Relaxed structures: TiNb2Si2C5

In TiNb2Si2C5, every Nb atom was replaced by V, Mo or Ta. Each began in the structure of TiNb2Si2C5, and the atoms and the lattice relaxed within its symmetry.

TiNb2Si2C5 (P3m1), relaxed in LDA (GPAW):
{"group": "P3m1", "cell": {"a": 3.2, "c": 13.496}, "sites": [["C", "1a", 0, 0, 0.5597], ["C", "1a", 0, 0, 0.9465], ["C", "1b", "1/3", "2/3", 0.1285], ["C", "1b", "1/3", "2/3", 0.7645], ["C", "1c", "2/3", "1/3", 0.3446], ["Nb", "1a", 0, 0, 0.4086], ["Nb", "1c", "2/3", "1/3", 0.1951], ["Si", "1a", 0, 0, 0.8037], ["Si", "1b", "1/3", "2/3", 0.9878], ["Ti", "1b", "1/3", "2/3", 0.6109]]}

TiNb2Si2C5 (P3m1), relaxed in r2SCAN+SOC (our DFT code):
{"group": "P3m1", "cell": {"a": 3.24, "c": 13.647}, "sites": [["C", "1a", 0, 0, 0.5604], ["C", "1a", 0, 0, 0.9465], ["C", "1b", "1/3", "2/3", 0.1275], ["C", "1b", "1/3", "2/3", 0.7653], ["C", "1c", "2/3", "1/3", 0.3441], ["Nb", "1a", 0, 0, 0.4083], ["Nb", "1c", "2/3", "1/3", 0.1942], ["Si", "1a", 0, 0, 0.8047], ["Si", "1b", "1/3", "2/3", 0.9878], ["Ti", "1b", "1/3", "2/3", 0.6112]]}

TiNb2Si2C5 (P3m1), relaxed in r2SCAN-L (VASP):
{"group": "P3m1", "cell": {"a": 3.239, "c": 13.675}, "sites": [["C", "1a", 0, 0, 0.5605], ["C", "1a", 0, 0, 0.9463], ["C", "1b", "1/3", "2/3", 0.1269], ["C", "1b", "1/3", "2/3", 0.7652], ["C", "1c", "2/3", "1/3", 0.344], ["Nb", "1a", 0, 0, 0.4087], ["Nb", "1c", "2/3", "1/3", 0.1942], ["Si", "1a", 0, 0, 0.8048], ["Si", "1b", "1/3", "2/3", 0.9879], ["Ti", "1b", "1/3", "2/3", 0.6115]]}

TiNb2Si2C5 (P3m1), relaxed in HSEsol (our DFT code):
{"group": "P3m1", "cell": {"a": 3.217, "c": 13.496}, "sites": [["C", "1a", 0, 0, 0.5607], ["C", "1a", 0, 0, 0.9464], ["C", "1b", "1/3", "2/3", 0.1285], ["C", "1b", "1/3", "2/3", 0.7644], ["C", "1c", "2/3", "1/3", 0.345], ["Nb", "1a", 0, 0, 0.4082], ["Nb", "1c", "2/3", "1/3", 0.195], ["Si", "1a", 0, 0, 0.8039], ["Si", "1b", "1/3", "2/3", 0.9874], ["Ti", "1b", "1/3", "2/3", 0.6106]]}

TiNb2Si2C5 (P3m1), relaxed in AM05 (SIESTA):
{"group": "P3m1", "cell": {"a": 3.228, "c": 13.641}, "sites": [["C", "1a", 0, 0, 0.5603], ["C", "1a", 0, 0, 0.9464], ["C", "1b", "1/3", "2/3", 0.1281], ["C", "1b", "1/3", "2/3", 0.7642], ["C", "1c", "2/3", "1/3", 0.3445], ["Nb", "1a", 0, 0, 0.409], ["Nb", "1c", "2/3", "1/3", 0.195], ["Si", "1a", 0, 0, 0.8039], ["Si", "1b", "1/3", "2/3", 0.9877], ["Ti", "1b", "1/3", "2/3", 0.611]]}

TiV2Si2C5 (P3m1), relaxed in PBEsol (our DFT code):
{"group": "P3m1", "cell": {"a": 3.136, "c": 13.09}, "sites": [["C", "1a", 0, 0, 0.5438], ["C", "1a", 0, 0, 0.9521], ["C", "1b", "1/3", "2/3", 0.1427], ["C", "1b", "1/3", "2/3", 0.7617], ["C", "1c", "2/3", "1/3", 0.3464], ["Si", "1a", 0, 0, 0.8047], ["Si", "1b", "1/3", "2/3", 0.9969], ["Ti", "1b", "1/3", "2/3", 0.6027], ["V", "1a", 0, 0, 0.3981], ["V", "1c", "2/3", "1/3", 0.2009]]}

TiV2Si2C5 (P3m1), relaxed in LDA (GPAW):
{"group": "P3m1", "cell": {"a": 3.116, "c": 12.996}, "sites": [["C", "1a", 0, 0, 0.5432], ["C", "1a", 0, 0, 0.9522], ["C", "1b", "1/3", "2/3", 0.1435], ["C", "1b", "1/3", "2/3", 0.7614], ["C", "1c", "2/3", "1/3", 0.3465], ["Si", "1a", 0, 0, 0.8045], ["Si", "1b", "1/3", "2/3", 0.9973], ["Ti", "1b", "1/3", "2/3", 0.6024], ["V", "1a", 0, 0, 0.3978], ["V", "1c", "2/3", "1/3", 0.2012]]}

TiV2Si2C5 (P3m1), relaxed in r2SCAN+SOC (our DFT code):
{"group": "P3m1", "cell": {"a": 3.149, "c": 13.137}, "sites": [["C", "1a", 0, 0, 0.5443], ["C", "1a", 0, 0, 0.9521], ["C", "1b", "1/3", "2/3", 0.1421], ["C", "1b", "1/3", "2/3", 0.7623], ["C", "1c", "2/3", "1/3", 0.346], ["Si", "1a", 0, 0, 0.8052], ["Si", "1b", "1/3", "2/3", 0.9969], ["Ti", "1b", "1/3", "2/3", 0.6027], ["V", "1a", 0, 0, 0.398], ["V", "1c", "2/3", "1/3", 0.2004]]}

TiV2Si2C5 (P3m1), relaxed in r2SCAN-L (VASP):
{"group": "P3m1", "cell": {"a": 3.151, "c": 13.17}, "sites": [["C", "1a", 0, 0, 0.5445], ["C", "1a", 0, 0, 0.952], ["C", "1b", "1/3", "2/3", 0.1414], ["C", "1b", "1/3", "2/3", 0.7625], ["C", "1c", "2/3", "1/3", 0.3459], ["Si", "1a", 0, 0, 0.8053], ["Si", "1b", "1/3", "2/3", 0.9968], ["Ti", "1b", "1/3", "2/3", 0.6032], ["V", "1a", 0, 0, 0.3981], ["V", "1c", "2/3", "1/3", 0.2002]]}

TiV2Si2C5 (P3m1), relaxed in HSE06 (our DFT code):
{"group": "P3m1", "cell": {"a": 3.14, "c": 13.049}, "sites": [["C", "1a", 0, 0, 0.544], ["C", "1a", 0, 0, 0.9521], ["C", "1b", "1/3", "2/3", 0.1432], ["C", "1b", "1/3", "2/3", 0.7613], ["C", "1c", "2/3", "1/3", 0.347], ["Si", "1a", 0, 0, 0.8047], ["Si", "1b", "1/3", "2/3", 0.9967], ["Ti", "1b", "1/3", "2/3", 0.6015], ["V", "1a", 0, 0, 0.3978], ["V", "1c", "2/3", "1/3", 0.2017]]}

TiV2Si2C5 (P3m1), relaxed in AM05 (SIESTA):
{"group": "P3m1", "cell": {"a": 3.145, "c": 13.121}, "sites": [["C", "1a", 0, 0, 0.5437], ["C", "1a", 0, 0, 0.952], ["C", "1b", "1/3", "2/3", 0.1433], ["C", "1b", "1/3", "2/3", 0.7609], ["C", "1c", "2/3", "1/3", 0.3468], ["Si", "1a", 0, 0, 0.8046], ["Si", "1b", "1/3", "2/3", 0.9971], ["Ti", "1b", "1/3", "2/3", 0.6022], ["V", "1a", 0, 0, 0.3981], ["V", "1c", "2/3", "1/3", 0.2014]]}

TiMo2Si2C5 (P3m1), relaxed in r2SCAN (our DFT code):
{"group": "P3m1", "cell": {"a": 3.168, "c": 13.585}, "sites": [["C", "1a", 0, 0, 0.5544], ["C", "1a", 0, 0, 0.9484], ["C", "1b", "1/3", "2/3", 0.131], ["C", "1b", "1/3", "2/3", 0.7652], ["C", "1c", "2/3", "1/3", 0.3414], ["Mo", "1a", 0, 0, 0.4077], ["Mo", "1c", "2/3", "1/3", 0.1963], ["Si", "1a", 0, 0, 0.8055], ["Si", "1b", "1/3", "2/3", 0.99], ["Ti", "1b", "1/3", "2/3", 0.6101]]}

TiMo2Si2C5 (P3m1), relaxed in PBEsol (our DFT code):
{"group": "P3m1", "cell": {"a": 3.152, "c": 13.553}, "sites": [["C", "1a", 0, 0, 0.5543], ["C", "1a", 0, 0, 0.9482], ["C", "1b", "1/3", "2/3", 0.1311], ["C", "1b", "1/3", "2/3", 0.7648], ["C", "1c", "2/3", "1/3", 0.3416], ["Mo", "1a", 0, 0, 0.4081], ["Mo", "1c", "2/3", "1/3", 0.1967], ["Si", "1a", 0, 0, 0.8051], ["Si", "1b", "1/3", "2/3", 0.9897], ["Ti", "1b", "1/3", "2/3", 0.6104]]}

TiMo2Si2C5 (P3m1), relaxed in LDA (GPAW):
{"group": "P3m1", "cell": {"a": 3.133, "c": 13.451}, "sites": [["C", "1a", 0, 0, 0.5537], ["C", "1a", 0, 0, 0.9483], ["C", "1b", "1/3", "2/3", 0.132], ["C", "1b", "1/3", "2/3", 0.7645], ["C", "1c", "2/3", "1/3", 0.3417], ["Mo", "1a", 0, 0, 0.4079], ["Mo", "1c", "2/3", "1/3", 0.1969], ["Si", "1a", 0, 0, 0.8048], ["Si", "1b", "1/3", "2/3", 0.9902], ["Ti", "1b", "1/3", "2/3", 0.6101]]}

TiMo2Si2C5 (P3m1), relaxed in r2SCAN+SOC (our DFT code):
{"group": "P3m1", "cell": {"a": 3.168, "c": 13.586}, "sites": [["C", "1a", 0, 0, 0.5545], ["C", "1a", 0, 0, 0.9484], ["C", "1b", "1/3", "2/3", 0.131], ["C", "1b", "1/3", "2/3", 0.7652], ["C", "1c", "2/3", "1/3", 0.3414], ["Mo", "1a", 0, 0, 0.4077], ["Mo", "1c", "2/3", "1/3", 0.1963], ["Si", "1a", 0, 0, 0.8055], ["Si", "1b", "1/3", "2/3", 0.99], ["Ti", "1b", "1/3", "2/3", 0.6101]]}

TiMo2Si2C5 (P3m1), relaxed in r2SCAN-L (VASP):
{"group": "P3m1", "cell": {"a": 3.169, "c": 13.633}, "sites": [["C", "1a", 0, 0, 0.5549], ["C", "1a", 0, 0, 0.9482], ["C", "1b", "1/3", "2/3", 0.13], ["C", "1b", "1/3", "2/3", 0.7654], ["C", "1c", "2/3", "1/3", 0.341], ["Mo", "1a", 0, 0, 0.4082], ["Mo", "1c", "2/3", "1/3", 0.1961], ["Si", "1a", 0, 0, 0.8057], ["Si", "1b", "1/3", "2/3", 0.9899], ["Ti", "1b", "1/3", "2/3", 0.6107]]}

TiMo2Si2C5 (P3m1), relaxed in HSE06 (our DFT code):
{"group": "P3m1", "cell": {"a": 3.156, "c": 13.513}, "sites": [["C", "1a", 0, 0, 0.5545], ["C", "1a", 0, 0, 0.9484], ["C", "1b", "1/3", "2/3", 0.132], ["C", "1b", "1/3", "2/3", 0.7646], ["C", "1c", "2/3", "1/3", 0.3416], ["Mo", "1a", 0, 0, 0.4078], ["Mo", "1c", "2/3", "1/3", 0.1968], ["Si", "1a", 0, 0, 0.8051], ["Si", "1b", "1/3", "2/3", 0.9898], ["Ti", "1b", "1/3", "2/3", 0.6093]]}

TiMo2Si2C5 (P3m1), relaxed in AM05 (SIESTA):
{"group": "P3m1", "cell": {"a": 3.158, "c": 13.595}, "sites": [["C", "1a", 0, 0, 0.5541], ["C", "1a", 0, 0, 0.9482], ["C", "1b", "1/3", "2/3", 0.1315], ["C", "1b", "1/3", "2/3", 0.7641], ["C", "1c", "2/3", "1/3", 0.3417], ["Mo", "1a", 0, 0, 0.4081], ["Mo", "1c", "2/3", "1/3", 0.1969], ["Si", "1a", 0, 0, 0.8051], ["Si", "1b", "1/3", "2/3", 0.9901], ["Ti", "1b", "1/3", "2/3", 0.6102]]}

TiTa2Si2C5 (P3m1), relaxed in r2SCAN (our DFT code):
{"group": "P3m1", "cell": {"a": 3.242, "c": 13.591}, "sites": [["C", "1a", 0, 0, 0.5595], ["C", "1a", 0, 0, 0.9469], ["C", "1b", "1/3", "2/3", 0.1288], ["C", "1b", "1/3", "2/3", 0.7649], ["C", "1c", "2/3", "1/3", 0.3452], ["Si", "1a", 0, 0, 0.8044], ["Si", "1b", "1/3", "2/3", 0.9881], ["Ta", "1a", 0, 0, 0.4076], ["Ta", "1c", "2/3", "1/3", 0.1947], ["Ti", "1b", "1/3", "2/3", 0.61]]}

TiTa2Si2C5 (P3m1), relaxed in PBEsol (our DFT code):
{"group": "P3m1", "cell": {"a": 3.227, "c": 13.555}, "sites": [["C", "1a", 0, 0, 0.56], ["C", "1a", 0, 0, 0.9465], ["C", "1b", "1/3", "2/3", 0.1286], ["C", "1b", "1/3", "2/3", 0.7646], ["C", "1c", "2/3", "1/3", 0.3454], ["Si", "1a", 0, 0, 0.8036], ["Si", "1b", "1/3", "2/3", 0.9874], ["Ta", "1a", 0, 0, 0.4085], ["Ta", "1c", "2/3", "1/3", 0.195], ["Ti", "1b", "1/3", "2/3", 0.6103]]}

TiTa2Si2C5 (P3m1), relaxed in LDA (GPAW):
{"group": "P3m1", "cell": {"a": 3.206, "c": 13.465}, "sites": [["C", "1a", 0, 0, 0.5597], ["C", "1a", 0, 0, 0.9466], ["C", "1b", "1/3", "2/3", 0.1291], ["C", "1b", "1/3", "2/3", 0.7644], ["C", "1c", "2/3", "1/3", 0.3455], ["Si", "1a", 0, 0, 0.8034], ["Si", "1b", "1/3", "2/3", 0.9877], ["Ta", "1a", 0, 0, 0.4084], ["Ta", "1c", "2/3", "1/3", 0.1952], ["Ti", "1b", "1/3", "2/3", 0.6102]]}

TiTa2Si2C5 (P3m1), relaxed in r2SCAN+SOC (our DFT code):
{"group": "P3m1", "cell": {"a": 3.24, "c": 13.591}, "sites": [["C", "1a", 0, 0, 0.5594], ["C", "1a", 0, 0, 0.9469], ["C", "1b", "1/3", "2/3", 0.1288], ["C", "1b", "1/3", "2/3", 0.7649], ["C", "1c", "2/3", "1/3", 0.3452], ["Si", "1a", 0, 0, 0.8044], ["Si", "1b", "1/3", "2/3", 0.9882], ["Ta", "1a", 0, 0, 0.4076], ["Ta", "1c", "2/3", "1/3", 0.1947], ["Ti", "1b", "1/3", "2/3", 0.61]]}

TiTa2Si2C5 (P3m1), relaxed in r2SCAN-L (VASP):
{"group": "P3m1", "cell": {"a": 3.243, "c": 13.631}, "sites": [["C", "1a", 0, 0, 0.5601], ["C", "1a", 0, 0, 0.9465], ["C", "1b", "1/3", "2/3", 0.1278], ["C", "1b", "1/3", "2/3", 0.7649], ["C", "1c", "2/3", "1/3", 0.3451], ["Si", "1a", 0, 0, 0.8044], ["Si", "1b", "1/3", "2/3", 0.9879], ["Ta", "1a", 0, 0, 0.4083], ["Ta", "1c", "2/3", "1/3", 0.1946], ["Ti", "1b", "1/3", "2/3", 0.6104]]}

TiTa2Si2C5 (P3m1), relaxed in HSEsol (our DFT code):
{"group": "P3m1", "cell": {"a": 3.222, "c": 13.467}, "sites": [["C", "1a", 0, 0, 0.5605], ["C", "1a", 0, 0, 0.9465], ["C", "1b", "1/3", "2/3", 0.129], ["C", "1b", "1/3", "2/3", 0.7642], ["C", "1c", "2/3", "1/3", 0.3459], ["Si", "1a", 0, 0, 0.8036], ["Si", "1b", "1/3", "2/3", 0.9874], ["Ta", "1a", 0, 0, 0.408], ["Ta", "1c", "2/3", "1/3", 0.1951], ["Ti", "1b", "1/3", "2/3", 0.6099]]}

TiTa2Si2C5 (P3m1), relaxed in HSE06 (our DFT code):
{"group": "P3m1", "cell": {"a": 3.238, "c": 13.531}, "sites": [["C", "1a", 0, 0, 0.5603], ["C", "1a", 0, 0, 0.9466], ["C", "1b", "1/3", "2/3", 0.1289], ["C", "1b", "1/3", "2/3", 0.7644], ["C", "1c", "2/3", "1/3", 0.3457], ["Si", "1a", 0, 0, 0.804], ["Si", "1b", "1/3", "2/3", 0.9875], ["Ta", "1a", 0, 0, 0.4077], ["Ta", "1c", "2/3", "1/3", 0.195], ["Ti", "1b", "1/3", "2/3", 0.6098]]}

TiTa2Si2C5 (P3m1), relaxed in AM05 (SIESTA):
{"group": "P3m1", "cell": {"a": 3.232, "c": 13.57}, "sites": [["C", "1a", 0, 0, 0.5594], ["C", "1a", 0, 0, 0.9468], ["C", "1b", "1/3", "2/3", 0.1296], ["C", "1b", "1/3", "2/3", 0.7638], ["C", "1c", "2/3", "1/3", 0.3456], ["Si", "1a", 0, 0, 0.8035], ["Si", "1b", "1/3", "2/3", 0.9881], ["Ta", "1a", 0, 0, 0.4082], ["Ta", "1c", "2/3", "1/3", 0.1955], ["Ti", "1b", "1/3", "2/3", 0.6096]]}

TiV2Si2C5 (P3m1), held on the lattice of TiNb2Si2C5, relaxed in r2SCAN (our DFT code):
{"group": "P3m1", "cell": {"a": 3.24, "c": 13.646}, "sites": [["C", "1a", 0, 0, 0.5435], ["C", "1a", 0, 0, 0.9528], ["C", "1b", "1/3", "2/3", 0.1432], ["C", "1b", "1/3", "2/3", 0.7619], ["C", "1c", "2/3", "1/3", 0.3456], ["Si", "1a", 0, 0, 0.8057], ["Si", "1b", "1/3", "2/3", 0.9978], ["Ti", "1b", "1/3", "2/3", 0.6009], ["V", "1a", 0, 0, 0.3976], ["V", "1c", "2/3", "1/3", 0.201]]}

TiV2Si2C5 (P3m1), held on the lattice of TiNb2Si2C5, relaxed in PBEsol (our DFT code):
{"group": "P3m1", "cell": {"a": 3.222, "c": 13.603}, "sites": [["C", "1a", 0, 0, 0.5428], ["C", "1a", 0, 0, 0.9528], ["C", "1b", "1/3", "2/3", 0.1438], ["C", "1b", "1/3", "2/3", 0.7614], ["C", "1c", "2/3", "1/3", 0.3459], ["Si", "1a", 0, 0, 0.8052], ["Si", "1b", "1/3", "2/3", 0.9979], ["Ti", "1b", "1/3", "2/3", 0.601], ["V", "1a", 0, 0, 0.3979], ["V", "1c", "2/3", "1/3", 0.2015]]}

TiV2Si2C5 (P3m1), held on the lattice of TiNb2Si2C5, relaxed in LDA (GPAW):
{"group": "P3m1", "cell": {"a": 3.2, "c": 13.496}, "sites": [["C", "1a", 0, 0, 0.5424], ["C", "1a", 0, 0, 0.9528], ["C", "1b", "1/3", "2/3", 0.1444], ["C", "1b", "1/3", "2/3", 0.7611], ["C", "1c", "2/3", "1/3", 0.346], ["Si", "1a", 0, 0, 0.8049], ["Si", "1b", "1/3", "2/3", 0.9981], ["Ti", "1b", "1/3", "2/3", 0.6008], ["V", "1a", 0, 0, 0.3977], ["V", "1c", "2/3", "1/3", 0.2017]]}

TiV2Si2C5 (P3m1), held on the lattice of TiNb2Si2C5, relaxed in r2SCAN+SOC (our DFT code):
{"group": "P3m1", "cell": {"a": 3.24, "c": 13.647}, "sites": [["C", "1a", 0, 0, 0.5435], ["C", "1a", 0, 0, 0.9528], ["C", "1b", "1/3", "2/3", 0.1432], ["C", "1b", "1/3", "2/3", 0.762], ["C", "1c", "2/3", "1/3", 0.3456], ["Si", "1a", 0, 0, 0.8057], ["Si", "1b", "1/3", "2/3", 0.9978], ["Ti", "1b", "1/3", "2/3", 0.6009], ["V", "1a", 0, 0, 0.3977], ["V", "1c", "2/3", "1/3", 0.2009]]}

TiV2Si2C5 (P3m1), held on the lattice of TiNb2Si2C5, relaxed in r2SCAN-L (VASP):
{"group": "P3m1", "cell": {"a": 3.239, "c": 13.675}, "sites": [["C", "1a", 0, 0, 0.5438], ["C", "1a", 0, 0, 0.9527], ["C", "1b", "1/3", "2/3", 0.1424], ["C", "1b", "1/3", "2/3", 0.7622], ["C", "1c", "2/3", "1/3", 0.3453], ["Si", "1a", 0, 0, 0.8059], ["Si", "1b", "1/3", "2/3", 0.9978], ["Ti", "1b", "1/3", "2/3", 0.6016], ["V", "1a", 0, 0, 0.3978], ["V", "1c", "2/3", "1/3", 0.2005]]}

TiV2Si2C5 (P3m1), held on the lattice of TiNb2Si2C5, relaxed in HSE06 (our DFT code):
{"group": "P3m1", "cell": {"a": 3.233, "c": 13.558}, "sites": [["C", "1a", 0, 0, 0.5432], ["C", "1a", 0, 0, 0.9527], ["C", "1b", "1/3", "2/3", 0.1443], ["C", "1b", "1/3", "2/3", 0.7609], ["C", "1c", "2/3", "1/3", 0.3465], ["Si", "1a", 0, 0, 0.8051], ["Si", "1b", "1/3", "2/3", 0.9977], ["Ti", "1b", "1/3", "2/3", 0.5997], ["V", "1a", 0, 0, 0.3975], ["V", "1c", "2/3", "1/3", 0.2025]]}

TiV2Si2C5 (P3m1), held on the lattice of TiNb2Si2C5, relaxed in AM05 (SIESTA):
{"group": "P3m1", "cell": {"a": 3.228, "c": 13.641}, "sites": [["C", "1a", 0, 0, 0.5428], ["C", "1a", 0, 0, 0.9526], ["C", "1b", "1/3", "2/3", 0.144], ["C", "1b", "1/3", "2/3", 0.7606], ["C", "1c", "2/3", "1/3", 0.3461], ["Si", "1a", 0, 0, 0.805], ["Si", "1b", "1/3", "2/3", 0.998], ["Ti", "1b", "1/3", "2/3", 0.6007], ["V", "1a", 0, 0, 0.3981], ["V", "1c", "2/3", "1/3", 0.202]]}
